Relaxed structures: In3GaP3As

In In3GaP3As, one In atom in 12 (site 2 of 3) was replaced by Zn or Cd. All runs used one cell of 32 atoms, in which the atoms and the lattice relaxed.

In3GaP3As (Cm), relaxed in r2SCAN:
{"group": "Cm", "cell": {"a": 15.288, "b": 4.126, "c": 7.148, "beta": 117.58}, "sites": [["As", "2a", 0.1949, 0.5, 0.376], ["Ga", "2a", 0.2533, 0, 0.5951], ["In", "2a", 0.0008, 0.5, 0.1674], ["In", "2a", 0.2499, 0.5, 0.0757], ["In", "2a", 0.4968, 0.5, 0.6624], ["P", "2a", 0.1871, 0, 0.8393], ["P", "2a", 0.4304, 0, 0.7663], ["P", "2a", 0.4368, 0.5, 0.2678]]}

In3GaP3As (Cm), relaxed in PBEsol:
{"group": "Cm", "cell": {"a": 15.218, "b": 4.111, "c": 7.118, "beta": 117.59}, "sites": [["As", "2a", 0.1951, 0.5, 0.376], ["Ga", "2a", 0.2534, 0, 0.5952], ["In", "2a", 0.0008, 0.5, 0.1675], ["In", "2a", 0.2497, 0.5, 0.0752], ["In", "2a", 0.4968, 0.5, 0.6624], ["P", "2a", 0.1869, 0, 0.8392], ["P", "2a", 0.4307, 0, 0.7667], ["P", "2a", 0.4367, 0.5, 0.2678]]}

In3GaP3As (Cm), relaxed in r2SCAN+D3(BJ):
{"group": "Cm", "cell": {"a": 15.219, "b": 4.107, "c": 7.114, "beta": 117.56}, "sites": [["As", "2a", 0.195, 0.5, 0.3761], ["Ga", "2a", 0.2533, 0, 0.595], ["In", "2a", 0.001, 0.5, 0.1675], ["In", "2a", 0.2498, 0.5, 0.0756], ["In", "2a", 0.4968, 0.5, 0.6625], ["P", "2a", 0.187, 0, 0.8391], ["P", "2a", 0.4304, 0, 0.7663], ["P", "2a", 0.4367, 0.5, 0.2678]]}

Zn substituting for In (site 2 of 3) in In3GaP3As (Cm), 1 in 12, relaxed in r2SCAN:
32
Lattice="3.2933 -4.0962 -6.291 3.2933 4.0962 -6.291 11.9294 4.0962 6.3459" pbc="T T T"
In 5.514 0 -10.461
As 9.192 0.006 -8.627
P 12.767 2.048 -8.082
P 5.16 -0.007 -7.961
In 7.369 -0.039 -6.718
P 7.545 2.048 -5.26
P 7.651 -2.048 -5.186
P 15.125 4.088 -5.233
P 3.597 -2.048 -4.822
P 11.125 -0.104 -4.762
P 3.597 2.048 -4.811
P 11.125 4.2 -4.762
In 2.221 0 -4.17
In 9.876 2.048 -4.157
Ga 5.751 -2.048 -3.754
Ga 5.733 2.048 -3.718
Ga 13.264 4.11 -3.73
As 5.898 -0.006 -2.336
As 13.476 2.048 -2.341
As 13.501 6.144 -2.314
P 1.867 0.007 -1.67
P 9.449 2.048 -1.658
In 8.169 -0.032 -1
In 15.739 2.048 -1.015
In 8.169 4.128 -1
In 15.767 6.144 -0.998
In 11.612 6.144 -0.47
In 4.076 0.039 -0.427
In 11.652 2.048 -0.438
P 11.832 4.105 1.058
Zn 6.535 2.048 2.142
Ga 9.971 4.082 2.561

Zn substituting for In (site 2 of 3) in In3GaP3As (Cm), 1 in 12, relaxed in PBEsol:
32
Lattice="3.2778 -4.0787 -6.2638 3.2778 4.0787 -6.2638 11.8723 4.0787 6.3178" pbc="T T T"
In 5.488 0 -10.415
As 9.149 0.008 -8.589
P 12.71 2.039 -8.057
P 5.138 -0.008 -7.925
In 7.337 -0.041 -6.685
P 7.626 -2.039 -5.159
P 7.514 2.039 -5.237
P 15.055 4.07 -5.211
P 3.577 -2.039 -4.805
P 3.579 2.039 -4.791
P 11.062 -0.111 -4.743
P 11.062 4.189 -4.743
In 2.21 0 -4.151
In 9.834 2.039 -4.139
Ga 5.723 -2.039 -3.741
Ga 5.707 2.039 -3.702
Ga 13.196 4.094 -3.717
As 5.871 -0.008 -2.325
As 13.407 2.039 -2.335
As 13.436 6.118 -2.304
P 1.86 0.008 -1.661
P 9.402 2.039 -1.651
In 8.133 -0.036 -0.993
In 15.661 2.039 -1.014
In 8.133 4.114 -0.993
In 15.693 6.118 -0.995
In 11.556 6.118 -0.466
In 4.059 0.041 -0.421
In 11.596 2.039 -0.434
P 11.777 4.088 1.053
Zn 6.507 2.039 2.131
Ga 9.919 4.064 2.547

Zn substituting for In (site 2 of 3) in In3GaP3As (Cm), 1 in 12, relaxed in r2SCAN+D3(BJ):
32
Lattice="3.2779 -4.0743 -6.262 3.2779 4.0743 -6.262 11.8776 4.0743 6.3187" pbc="T T T"
In 5.487 0 -10.413
As 9.149 0.007 -8.587
P 12.711 2.037 -8.047
P 5.138 -0.007 -7.924
In 7.337 -0.04 -6.686
P 7.62 -2.037 -5.158
P 7.512 2.037 -5.234
P 15.058 4.066 -5.206
P 3.582 -2.037 -4.801
P 3.583 2.037 -4.788
P 11.075 -0.106 -4.739
P 11.075 4.18 -4.739
In 2.21 0 -4.151
In 9.833 2.037 -4.137
Ga 5.726 -2.037 -3.737
Ga 5.708 2.037 -3.7
Ga 13.204 4.089 -3.712
As 5.871 -0.007 -2.325
As 13.414 2.037 -2.331
As 13.441 6.112 -2.302
P 1.86 0.007 -1.662
P 9.406 2.037 -1.65
In 8.131 -0.034 -0.993
In 15.666 2.037 -1.009
In 8.131 4.108 -0.993
In 15.696 6.112 -0.991
In 11.561 6.112 -0.467
In 4.06 0.04 -0.424
In 11.6 2.037 -0.435
P 11.78 4.083 1.056
Zn 6.507 2.037 2.132
Ga 9.926 4.06 2.55

Cd substituting for In (site 2 of 3) in In3GaP3As (Cm), 1 in 12, relaxed in r2SCAN:
32
Lattice="3.3173 -4.1163 -6.3139 3.3173 4.1163 -6.3139 12.0071 4.1163 6.3642" pbc="T T T"
In 5.561 -0.004 -10.499
As 9.246 0.005 -8.656
P 5.174 0.007 -8.001
P 12.85 2.058 -7.997
In 7.389 -0.015 -6.766
P 7.564 -2.058 -5.272
P 7.595 2.058 -5.277
P 15.252 4.115 -5.258
P 3.602 -2.058 -4.827
P 11.288 -0.008 -4.802
P 3.624 2.058 -4.829
P 11.288 4.124 -4.802
In 2.244 0.004 -4.185
In 9.935 2.058 -4.173
Ga 5.748 -2.058 -3.757
Ga 5.77 2.058 -3.732
Ga 13.405 4.104 -3.739
As 5.928 -0.005 -2.342
As 13.598 2.058 -2.323
As 13.576 6.175 -2.338
P 1.856 -0.007 -1.687
P 9.516 2.058 -1.666
In 8.215 -0.022 -1.02
In 15.873 2.058 -1
In 8.215 4.138 -1.02
In 15.847 6.175 -1.013
In 4.071 0.015 -0.453
In 11.735 2.058 -0.447
In 11.715 6.175 -0.447
P 11.935 4.117 1.056
Cd 6.562 2.058 2.117
Ga 10.088 4.129 2.575

Cd substituting for In (site 2 of 3) in In3GaP3As (Cm), 1 in 12, relaxed in PBEsol:
32
Lattice="3.3008 -4.0988 -6.2858 3.3008 4.0988 -6.2858 11.9471 4.0988 6.3357" pbc="T T T"
In 5.533 -0.004 -10.452
As 9.201 0.006 -8.617
P 5.15 0.007 -7.964
P 12.789 2.049 -7.972
In 7.355 -0.016 -6.733
P 7.562 2.049 -5.255
P 7.541 -2.049 -5.244
P 15.177 4.098 -5.235
P 3.582 -2.049 -4.808
P 11.22 -0.017 -4.781
P 3.604 2.049 -4.809
P 11.22 4.116 -4.781
In 2.232 0.004 -4.166
In 9.889 2.049 -4.155
Ga 5.72 -2.049 -3.743
Ga 5.742 2.049 -3.716
Ga 13.334 4.087 -3.724
As 5.9 -0.006 -2.332
As 13.527 2.049 -2.315
As 13.504 6.148 -2.327
P 1.849 -0.007 -1.678
P 9.466 2.049 -1.659
In 8.176 -0.025 -1.012
In 15.793 2.049 -0.997
In 8.176 4.123 -1.012
In 15.765 6.148 -1.009
In 4.054 0.016 -0.448
In 11.675 2.049 -0.444
In 11.655 6.148 -0.442
P 11.876 4.099 1.051
Cd 6.533 2.049 2.109
Ga 10.033 4.11 2.561

Cd substituting for In (site 2 of 3) in In3GaP3As (Cm), 1 in 12, relaxed in r2SCAN+D3(BJ):
32
Lattice="3.3035 -4.0926 -6.2874 3.3035 4.0926 -6.2874 11.9555 4.0926 6.3366" pbc="T T T"
In 5.538 -0.004 -10.455
As 9.206 0.005 -8.619
P 5.153 0.007 -7.968
P 12.797 2.046 -7.968
In 7.359 -0.015 -6.739
P 7.563 2.046 -5.253
P 7.532 -2.046 -5.248
P 15.188 4.091 -5.235
P 3.588 -2.046 -4.807
P 11.241 -0.009 -4.783
P 3.611 2.046 -4.809
P 11.241 4.101 -4.783
In 2.234 0.004 -4.168
In 9.891 2.046 -4.155
Ga 5.723 -2.046 -3.741
Ga 5.746 2.046 -3.716
Ga 13.349 4.081 -3.724
As 5.902 -0.005 -2.332
As 13.538 2.046 -2.314
As 13.517 6.139 -2.328
P 1.85 -0.007 -1.681
P 9.475 2.046 -1.66
In 8.177 -0.023 -1.015
In 15.803 2.046 -0.996
In 8.177 4.116 -1.015
In 15.776 6.139 -1.009
In 4.055 0.015 -0.452
In 11.685 2.046 -0.446
In 11.665 6.139 -0.447
P 11.884 4.094 1.052
Cd 6.533 2.046 2.105
Ga 10.046 4.105 2.563
